Computed properties of HfTi3Si8 (Pmm2)

The starting structure is that of TiSi2 (Cmcm), with 1/4 of the Ti replaced by Hf in one ordered arrangement.

We optimised the atoms and lattice with plane-wave PBEsol in VASP, keeping the symmetry. For comparison we relaxed it with the machine-learned potential PET-OMAD-S.

Computing times, on virtual CPUs of a shared server
Method | k-points | One run
PBEsol (VASP) | 9×9×2 | not given
SCAN (GPAW) | 9×9×2 | 3.2 min on 6 CPUs
PET-OMAD-S | n/a | under 1 s on 1 CPU
One run is the wall time to compute the 12-atom cell from scratch, at fixed geometry with those k-points, plus any analysis of its bands, orbitals and charges, which differs between methods.

The density of states is a broadened average over interpolated bands, and can be 20% or more from the value at the Fermi level itself.

The crystal is orthorhombic (Pmm2). Its primitive cell in extended XYZ format, in Å:
12
Lattice="3.5514 0 0 0 3.5773 0 0 0 13.6271" pbc="T T T"
Si 1.776 0 0.844
Si 1.776 1.789 12.868
Si 1.776 0 10.347
Si 1.776 1.789 3.371
Si 0 0 7.455
Si 0 1.789 5.87
Si 0 0 3.358
Si 0 1.789 10.347
Ti 1.776 0 5.335
Ti 0 0 12.32
Ti 0 1.789 1.406
Hf 1.776 1.789 8.242

Formation energy (eV/atom): PBEsol gives −0.665, PET-OMAD-S gives −0.665
Volume per atom (Å³): PBEsol gives 14.43, PET-OMAD-S gives 14.42
Bulk modulus (GPa): PET-OMAD-S gives 133
Density of states within 0.4 eV of E_F (states/eV per atom): PBEsol gives 0.27

It has no band gap in PBEsol, and the states at the Fermi level are mainly Ti d.

At 0 K, PET-OMAD-S finds no imaginary vibration in a supercell of 48 atoms.